Relaxed structures: PbO

The crystal structure of PbO was changed from P4/nmm to zinc blende or wurtzite. The composition was held, and the atoms and the lattice relaxed within each structure's symmetry.

PbO (P4/nmm), relaxed in r2SCAN+rVV10 (VASP):
{"group": "P4/nmm", "origin": 2, "cell": {"a": 3.991, "c": 4.989}, "sites": [["O", "2a", 0.25, 0.75, 0], ["Pb", "2c", 0.25, 0.25, 0.7622]]}

PbO (P4/nmm), relaxed in LDA (Quantum ESPRESSO):
{"group": "P4/nmm", "origin": 2, "cell": {"a": 3.941, "c": 4.871}, "sites": [["O", "2a", 0.25, 0.75, 0], ["Pb", "2c", 0.25, 0.25, 0.7583]]}

PbO (P4/nmm), relaxed in optB88-vdW (SIESTA):
{"group": "P4/nmm", "origin": 2, "cell": {"a": 4.117, "c": 5.067}, "sites": [["O", "2a", 0.25, 0.75, 0], ["Pb", "2c", 0.25, 0.25, 0.7647]]}

PbO (F-43m), unstable to distortion according to a learned potential, relaxed in r2SCAN+rVV10 (VASP):
{"group": "F-43m", "cell": {"a": 5.581}, "sites": [["O", "4d", 0.25, 0.25, 0.75], ["Pb", "4a", 0, 0, 0]]}

PbO (F-43m), unstable to distortion according to a learned potential, relaxed in rev-vdW-DF2 (VASP):
{"group": "F-43m", "cell": {"a": 5.62}, "sites": [["O", "4d", 0.25, 0.25, 0.75], ["Pb", "4a", 0, 0, 0]]}

PbO (F-43m), unstable to distortion according to a learned potential, relaxed in LDA (Quantum ESPRESSO):
{"group": "F-43m", "cell": {"a": 5.506}, "sites": [["O", "4d", 0.25, 0.25, 0.75], ["Pb", "4a", 0, 0, 0]]}

PbO (F-43m), unstable to distortion according to a learned potential, relaxed in optB88-vdW (SIESTA):
{"group": "F-43m", "cell": {"a": 5.689}, "sites": [["O", "4d", 0.25, 0.25, 0.75], ["Pb", "4a", 0, 0, 0]]}

PbO (P63mc), unstable to distortion according to a learned potential, relaxed in r2SCAN+rVV10 (VASP):
{"group": "P6_3mc", "cell": {"a": 4.201, "c": 5.523}, "sites": [["O", "2b", "1/3", "2/3", 0.4002], ["Pb", "2b", "1/3", "2/3", 0.9758]]}

PbO (P63mc), unstable to distortion according to a learned potential, relaxed in LDA (Quantum ESPRESSO):
{"group": "P6_3mc", "cell": {"a": 4.144, "c": 5.439}, "sites": [["O", "2b", "1/3", "2/3", 0.4015], ["Pb", "2b", "1/3", "2/3", 0.9745]]}

PbO (P63mc), unstable to distortion according to a learned potential, relaxed in optB88-vdW (SIESTA):
{"group": "P6_3mc", "cell": {"a": 4.283, "c": 5.557}, "sites": [["O", "2b", "1/3", "2/3", 0.4064], ["Pb", "2b", "1/3", "2/3", 0.9696]]}
